Relaxed structures: Ti2NbIn

Films of Ti2NbIn with (110) faces were cut to different thicknesses. Each has the bulk's composition, and bare surfaces. Indices refer to the conventional cell of the ordered crystal (P4/mmm). The in-plane lattice was held at the bulk's, and all atoms relaxed.

Ti2NbIn (P4/mmm), relaxed in r2SCAN+SOC:
{"group": "P4/mmm", "cell": {"a": 3.361, "c": 6.475}, "sites": [["In", "1d", 0.5, 0.5, 0.5], ["Nb", "1c", 0.5, 0.5, 0], ["Ti", "2g", 0, 0, 0.2268]]}

The (110) surface of Ti2NbIn (P4/mmm), 4.7 Å film, relaxed in r2SCAN:
8
Lattice="6.4761 0 0 0 4.7532 0 0 0 15.3558" pbc="T T F"
In 3.238 0 6.313
Nb 0 0 6.52
Ti 1.451 2.377 6.67
Ti 5.025 2.377 6.67
Ti 1.451 0 8.686
Ti 5.025 0 8.686
Nb 0 2.377 8.836
In 3.238 2.377 9.043

The (110) surface of Ti2NbIn (P4/mmm), 4.7 Å film, relaxed in PBEsol:
8
Lattice="6.3928 0 0 0 4.712 0 0 0 15.3558" pbc="T T F"
In 3.196 0 6.411
Nb 0 0 6.642
Ti 1.425 2.356 6.57
Ti 4.967 2.356 6.57
Nb 0 2.356 8.714
Ti 1.425 0 8.786
Ti 4.967 0 8.786
In 3.196 2.356 8.945

The (110) surface of Ti2NbIn (P4/mmm), 4.7 Å film, relaxed in r2SCAN+SOC:
8
Lattice="6.4755 0 0 0 4.7531 0 0 0 15.3558" pbc="T T F"
In 3.238 0 6.315
Nb 0 0 6.522
Ti 1.452 2.377 6.668
Ti 5.024 2.377 6.668
Ti 1.452 0 8.688
Ti 5.024 0 8.688
Nb 0 2.377 8.834
In 3.238 2.377 9.041

The (110) surface of Ti2NbIn (P4/mmm), 7.1 Å film, relaxed in r2SCAN:
12
Lattice="6.4761 0 0 0 4.7532 0 0 0 17.7117" pbc="T T F"
In 3.238 0 6.346
Ti 1.454 2.377 6.546
Ti 5.022 2.377 6.546
Nb 0 0 6.591
Ti 1.478 0 8.856
Ti 4.998 0 8.856
Nb 0 2.377 8.856
In 3.238 2.377 8.856
Nb 0 0 11.121
Ti 1.454 2.377 11.166
Ti 5.022 2.377 11.166
In 3.238 0 11.366

The (110) surface of Ti2NbIn (P4/mmm), 7.1 Å film, relaxed in PBEsol:
12
Lattice="6.3928 0 0 0 4.712 0 0 0 17.7117" pbc="T T F"
In 3.196 0 6.373
Nb 0 0 6.634
Ti 1.427 2.356 6.552
Ti 4.966 2.356 6.552
Ti 1.463 0 8.856
Ti 4.93 0 8.856
Nb 0 2.356 8.856
In 3.196 2.356 8.856
Nb 0 0 11.077
Ti 1.427 2.356 11.159
Ti 4.966 2.356 11.159
In 3.196 0 11.339

The (110) surface of Ti2NbIn (P4/mmm), 7.1 Å film, relaxed in r2SCAN+SOC:
12
Lattice="6.4755 0 0 0 4.7531 0 0 0 17.7117" pbc="T T F"
In 3.238 0 6.348
Ti 1.455 2.377 6.547
Ti 5.021 2.377 6.547
Nb 0 0 6.587
Ti 1.477 0 8.856
Ti 4.998 0 8.856
Nb 0 2.377 8.856
In 3.238 2.377 8.856
Nb 0 0 11.125
Ti 1.455 2.377 11.165
Ti 5.021 2.377 11.165
In 3.238 0 11.364

The (110) surface of Ti2NbIn (P4/mmm), 9.4 Å film, relaxed in r2SCAN:
16
Lattice="6.4761 0 0 0 4.7532 0 0 0 20.0675" pbc="T T F"
In 3.238 0 6.302
Nb 0 0 6.566
Ti 1.476 2.377 6.572
Ti 5.001 2.377 6.572
Ti 1.478 0 8.807
Ti 4.998 0 8.807
Nb 0 2.377 8.863
In 3.238 2.377 8.899
Nb 0 0 11.204
In 3.238 0 11.169
Ti 1.478 2.377 11.261
Ti 4.998 2.377 11.261
Ti 1.476 0 13.495
Ti 5.001 0 13.495
Nb 0 2.377 13.502
In 3.238 2.377 13.765

The (110) surface of Ti2NbIn (P4/mmm), 9.4 Å film, relaxed in PBEsol:
16
Lattice="6.3928 0 0 0 4.712 0 0 0 20.0675" pbc="T T F"
In 3.196 0 6.351
Nb 0 0 6.623
Ti 1.444 2.356 6.588
Ti 4.949 2.356 6.588
Ti 1.464 0 8.829
Ti 4.929 0 8.829
Nb 0 2.356 8.872
In 3.196 2.356 8.893
Nb 0 0 11.195
In 3.196 0 11.174
Ti 1.464 2.356 11.239
Ti 4.929 2.356 11.239
Nb 0 2.356 13.444
Ti 1.444 0 13.479
Ti 4.949 0 13.479
In 3.196 2.356 13.717

The (110) surface of Ti2NbIn (P4/mmm), 9.4 Å film, relaxed in r2SCAN+SOC:
16
Lattice="6.4755 0 0 0 4.7531 0 0 0 20.0675" pbc="T T F"
In 3.238 0 6.305
Nb 0 0 6.565
Ti 1.475 2.377 6.569
Ti 5.001 2.377 6.569
Ti 1.477 0 8.807
Ti 4.998 0 8.807
Nb 0 2.377 8.862
In 3.238 2.377 8.898
Nb 0 0 11.205
In 3.238 0 11.17
Ti 1.477 2.377 11.26
Ti 4.998 2.377 11.26
Ti 1.475 0 13.498
Ti 5.001 0 13.498
Nb 0 2.377 13.503
In 3.238 2.377 13.762
